Relaxed structures: ScGa2AlN4

In ScGa2AlN4, one Ga atom in 8 was replaced by Ti, Fe or Ge. All runs used one cell of 32 atoms, in which the atoms and the lattice relaxed.

ScGa2AlN4 (Cmmm), relaxed in r2SCAN+rVV10:
{"group": "Cmmm", "cell": {"a": 6.009, "b": 8.448, "c": 3.012}, "sites": [["Al", "2c", 0, 0.5, 0.5], ["Ga", "4e", 0.25, 0.25, 0], ["N", "4g", 0.2359, 0.5, 0], ["N", "4j", 0, 0.2608, 0.5], ["Sc", "2d", 0, 0, 0.5]]}

Ti substituting for Ga in ScGa2AlN4 (Cmmm), 1 in 8, spin-polarized, relaxed in r2SCAN:
{"group": "C2/m", "cell": {"a": 12.051, "b": 6.039, "c": 10.409, "beta": 125.37}, "sites": [["Al", "8j", 0.0004, 0.2491, 0.7512], ["Ga", "2a", 0, 0, 0], ["Ga", "2b", 0, 0.5, 0], ["Ga", "2c", 0, 0, 0.5], ["Ga", "4i", 0.248, 0, 0.4994], ["Ga", "4i", 0.2491, 0.5, 0.9991], ["N", "4i", 0.1174, 0, 0.2495], ["N", "4i", 0.1178, 0.5, 0.2507], ["N", "4i", 0.118, 0, 0.7503], ["N", "4i", 0.1183, 0.5, 0.7519], ["N", "8j", 0.1193, 0.2499, 0.9892], ["N", "8j", 0.1199, 0.2471, 0.4892], ["Sc", "8j", 0.2489, 0.2495, 0.2491], ["Ti", "2d", 0, 0.5, 0.5]]}

Ti substituting for Ga in ScGa2AlN4 (Cmmm), 1 in 8, spin-polarized, relaxed in PBEsol:
{"group": "C2/m", "cell": {"a": 12.023, "b": 6.035, "c": 10.381, "beta": 125.22}, "sites": [["Al", "8j", 0.0005, 0.2515, 0.2503], ["Ga", "2b", 0, 0.5, 0], ["Ga", "2c", 0, 0, 0.5], ["Ga", "2d", 0, 0.5, 0.5], ["Ga", "4i", 0.248, 0.5, 0.9995], ["Ga", "4i", 0.2497, 0, 0.4994], ["N", "4i", 0.117, 0, 0.7518], ["N", "4i", 0.1176, 0.5, 0.7507], ["N", "4i", 0.1183, 0.5, 0.2502], ["N", "4i", 0.1185, 0, 0.2467], ["N", "8j", 0.1196, 0.2502, 0.9909], ["N", "8j", 0.1196, 0.2495, 0.4889], ["Sc", "8j", 0.2486, 0.2492, 0.7491], ["Ti", "2a", 0, 0, 0]]}

Ti substituting for Ga in ScGa2AlN4 (Cmmm), 1 in 8, spin-polarized, relaxed in r2SCAN+rVV10:
{"group": "C2/m", "cell": {"a": 12.026, "b": 6.026, "c": 10.391, "beta": 125.35}, "sites": [["Al", "8j", 0.0004, 0.2492, 0.7512], ["Ga", "2a", 0, 0, 0], ["Ga", "2b", 0, 0.5, 0], ["Ga", "2c", 0, 0, 0.5], ["Ga", "4i", 0.2481, 0, 0.4995], ["Ga", "4i", 0.2492, 0.5, 0.9992], ["N", "4i", 0.1174, 0, 0.2495], ["N", "4i", 0.1178, 0.5, 0.2507], ["N", "4i", 0.1181, 0, 0.7504], ["N", "4i", 0.1183, 0.5, 0.7518], ["N", "8j", 0.1193, 0.2499, 0.9893], ["N", "8j", 0.12, 0.247, 0.4893], ["Sc", "8j", 0.2489, 0.2495, 0.2492], ["Ti", "2d", 0, 0.5, 0.5]]}

Fe substituting for Ga in ScGa2AlN4 (Cmmm), 1 in 8, spin-polarized, relaxed in r2SCAN:
{"group": "C2/m", "cell": {"a": 12.048, "b": 6.04, "c": 10.386, "beta": 125.4}, "sites": [["Al", "8j", 0, 0.2505, 0.7498], ["Fe", "2a", 0, 0, 0], ["Ga", "2b", 0, 0.5, 0], ["Ga", "2c", 0, 0, 0.5], ["Ga", "2d", 0, 0.5, 0.5], ["Ga", "4i", 0.2497, 0, 0.4996], ["Ga", "4i", 0.2498, 0.5, 0.9998], ["N", "4i", 0.1168, 0, 0.7491], ["N", "4i", 0.1172, 0.5, 0.7483], ["N", "4i", 0.1175, 0.5, 0.2494], ["N", "4i", 0.1188, 0, 0.2502], ["N", "8j", 0.1199, 0.2497, 0.4891], ["N", "8j", 0.1212, 0.2526, 0.9895], ["Sc", "8j", 0.2499, 0.25, 0.75]]}

Fe substituting for Ga in ScGa2AlN4 (Cmmm), 1 in 8, spin-polarized, relaxed in PBEsol (doubtful):
{"group": "C2/m", "cell": {"a": 11.978, "b": 6.008, "c": 10.307, "beta": 125.27}, "sites": [["Al", "8j", 0.2498, 0.2509, 0.2506], ["Fe", "2c", 0, 0, 0.5], ["Ga", "2a", 0, 0, 0], ["Ga", "2b", 0, 0.5, 0], ["Ga", "2d", 0, 0.5, 0.5], ["Ga", "4i", 0.247, 0, 0.501], ["Ga", "4i", 0.2489, 0.5, 0.9982], ["N", "4i", 0.1308, 0.5, 0.2515], ["N", "4i", 0.1316, 0.5, 0.7492], ["N", "4i", 0.1325, 0, 0.7466], ["N", "4i", 0.1336, 0, 0.2536], ["N", "8j", 0.1282, 0.2439, 0.5127], ["N", "8j", 0.1301, 0.2495, 0.0104], ["Sc", "8j", 0.0001, 0.2473, 0.7445]]}

Fe substituting for Ga in ScGa2AlN4 (Cmmm), 1 in 8, spin-polarized, relaxed in r2SCAN+rVV10:
{"group": "C2/m", "cell": {"a": 12.024, "b": 6.028, "c": 10.368, "beta": 125.39}, "sites": [["Al", "8j", 0, 0.2504, 0.7499], ["Fe", "2a", 0, 0, 0], ["Ga", "2b", 0, 0.5, 0], ["Ga", "2c", 0, 0, 0.5], ["Ga", "2d", 0, 0.5, 0.5], ["Ga", "4i", 0.2497, 0, 0.4996], ["Ga", "4i", 0.2499, 0.5, 0.9998], ["N", "4i", 0.1168, 0, 0.7492], ["N", "4i", 0.1172, 0.5, 0.7484], ["N", "4i", 0.1175, 0.5, 0.2494], ["N", "4i", 0.1187, 0, 0.2502], ["N", "8j", 0.1199, 0.2497, 0.4892], ["N", "8j", 0.1212, 0.2526, 0.9896], ["Sc", "8j", 0.2499, 0.25, 0.7501]]}

Ge substituting for Ga in ScGa2AlN4 (Cmmm), 1 in 8, relaxed in r2SCAN:
{"group": "C2/m", "cell": {"a": 12.047, "b": 6.038, "c": 10.427, "beta": 125.04}, "sites": [["Al", "8j", 0.0007, 0.2509, 0.251], ["Ga", "2b", 0, 0.5, 0], ["Ga", "2c", 0, 0, 0.5], ["Ga", "2d", 0, 0.5, 0.5], ["Ga", "4i", 0.2487, 0.5, 0.4977], ["Ga", "4i", 0.2488, 0, 0.9995], ["Ge", "2a", 0, 0, 0], ["N", "4i", 0.1164, 0, 0.246], ["N", "4i", 0.1171, 0, 0.7492], ["N", "4i", 0.1173, 0.5, 0.7502], ["N", "4i", 0.1184, 0.5, 0.2502], ["N", "8j", 0.1181, 0.2478, 0.9895], ["N", "8j", 0.12, 0.2496, 0.4891], ["Sc", "8j", 0.2481, 0.2493, 0.7478]]}

Ge substituting for Ga in ScGa2AlN4 (Cmmm), 1 in 8, relaxed in PBEsol:
{"group": "C2/m", "cell": {"a": 12.024, "b": 6.031, "c": 10.413, "beta": 125.01}, "sites": [["Al", "8j", 0.0007, 0.2508, 0.2508], ["Ga", "2b", 0, 0.5, 0], ["Ga", "2c", 0, 0, 0.5], ["Ga", "2d", 0, 0.5, 0.5], ["Ga", "4i", 0.2488, 0.5, 0.4978], ["Ga", "4i", 0.249, 0, 0.9996], ["Ge", "2a", 0, 0, 0], ["N", "4i", 0.1167, 0, 0.2456], ["N", "4i", 0.1176, 0, 0.7494], ["N", "4i", 0.1177, 0.5, 0.7504], ["N", "4i", 0.1189, 0.5, 0.2501], ["N", "8j", 0.118, 0.2474, 0.9897], ["N", "8j", 0.1201, 0.2496, 0.4892], ["Sc", "8j", 0.2479, 0.2492, 0.7476]]}

Ge substituting for Ga in ScGa2AlN4 (Cmmm), 1 in 8, relaxed in r2SCAN+rVV10:
{"group": "C2/m", "cell": {"a": 12.025, "b": 6.026, "c": 10.407, "beta": 125.04}, "sites": [["Al", "8j", 0.0007, 0.2509, 0.2509], ["Ga", "2b", 0, 0.5, 0], ["Ga", "2c", 0, 0, 0.5], ["Ga", "2d", 0, 0.5, 0.5], ["Ga", "4i", 0.2487, 0.5, 0.4978], ["Ga", "4i", 0.2489, 0, 0.9995], ["Ge", "2a", 0, 0, 0], ["N", "4i", 0.1164, 0, 0.2461], ["N", "4i", 0.1171, 0, 0.7492], ["N", "4i", 0.1173, 0.5, 0.7503], ["N", "4i", 0.1183, 0.5, 0.2501], ["N", "8j", 0.1181, 0.2478, 0.9895], ["N", "8j", 0.12, 0.2496, 0.4891], ["Sc", "8j", 0.2481, 0.2493, 0.7478]]}
